Relaxed structures: Cr2Co3Cu

In Cr2Co3Cu, every Co atom was replaced by Pt or Au. Each began in the structure of Cr2Co3Cu, and the atoms and the lattice relaxed within its symmetry.

Cr2Co3Cu (P4/mmm), spin-polarized, relaxed in r2SCAN (VASP) (doubtful):
{"group": "P4/mmm", "cell": {"a": 2.449, "c": 10.917}, "sites": [["Co", "1c", 0.5, 0.5, 0], ["Co", "2h", 0.5, 0.5, 0.3286], ["Cr", "2g", 0, 0, 0.1605], ["Cu", "1b", 0, 0, 0.5]]}

Cr2Au3Cu (P4/mmm), spin-polarized, not the ground state, relaxed in r2SCAN (VASP):
{"group": "P4/mmm", "cell": {"a": 3.186, "c": 9.484}, "sites": [["Au", "1c", 0.5, 0.5, 0], ["Au", "2h", 0.5, 0.5, 0.3457], ["Cr", "2g", 0, 0, 0.1753], ["Cu", "1b", 0, 0, 0.5]]}

Cr2Au3Cu (P4/mmm), held on the lattice of Cr2Co3Cu, spin-polarized, relaxed in PBEsol (VASP):
{"group": "P4/mmm", "cell": {"a": 2.466, "c": 10.387}, "sites": [["Au", "1c", 0.5, 0.5, 0], ["Au", "2h", 0.5, 0.5, 0.3367], ["Cr", "2g", 0, 0, 0.1702], ["Cu", "1b", 0, 0, 0.5]]}
